Relaxed structures: HfC

One point defect at a time was put into HfC: Hf vacancy; Hf interstitial; Cu interstitial. The perfect cell has 32 atoms. Its lattice was held, and the atoms relaxed.

A neutral Hf vacancy in HfC (F-43m), 32-atom cell, spin-polarized, relaxed in r2SCAN (VASP):
{"group": "I-43m", "cell": {"a": 10.042}, "sites": [["C", "8c", 0.1438, 0.1438, 0.1438], ["C", "24g", 0.1223, 0.3753, 0.3753], ["Hf", "6b", 0, 0, 0.5], ["Hf", "24g", 0.0023, 0.2528, 0.7472]]}

A neutral Hf vacancy in HfC (F-43m), 32-atom cell, spin-polarized, relaxed in PBEsol (VASP):
{"group": "I-43m", "cell": {"a": 9.99}, "sites": [["C", "8c", 0.1447, 0.1447, 0.1447], ["C", "24g", 0.1223, 0.3754, 0.3754], ["Hf", "6b", 0, 0, 0.5], ["Hf", "24g", 0.002, 0.2529, 0.7471]]}

A neutral Hf interstitial in HfC (F-43m), 32-atom cell, relaxed in r2SCAN (VASP):
{"group": "I-43m", "cell": {"a": 10.042}, "sites": [["C", "8c", 0.1223, 0.1223, 0.8777], ["C", "24g", 0.1193, 0.3707, 0.6293], ["Hf", "2a", 0, 0, 0], ["Hf", "8c", 0.2496, 0.2496, 0.7504], ["Hf", "12d", 0, 0.25, 0.5], ["Hf", "12e", 0, 0, 0.2767]]}

A neutral Hf interstitial in HfC (F-43m), 32-atom cell, relaxed in PBEsol (VASP):
{"group": "I-43m", "cell": {"a": 9.99}, "sites": [["C", "8c", 0.1227, 0.1227, 0.8773], ["C", "24g", 0.1191, 0.3703, 0.6297], ["Hf", "2a", 0, 0, 0], ["Hf", "8c", 0.2497, 0.2497, 0.7503], ["Hf", "12d", 0, 0.25, 0.5], ["Hf", "12e", 0, 0, 0.277]]}

A neutral Cu interstitial in HfC (F-43m), 32-atom cell, relaxed in r2SCAN (VASP):
{"group": "I-43m", "cell": {"a": 10.042}, "sites": [["C", "8c", 0.1191, 0.1191, 0.8809], ["C", "24g", 0.1232, 0.372, 0.628], ["Cu", "2a", 0, 0, 0], ["Hf", "8c", 0.2461, 0.2461, 0.7539], ["Hf", "12d", 0, 0.25, 0.5], ["Hf", "12e", 0, 0, 0.2617]]}
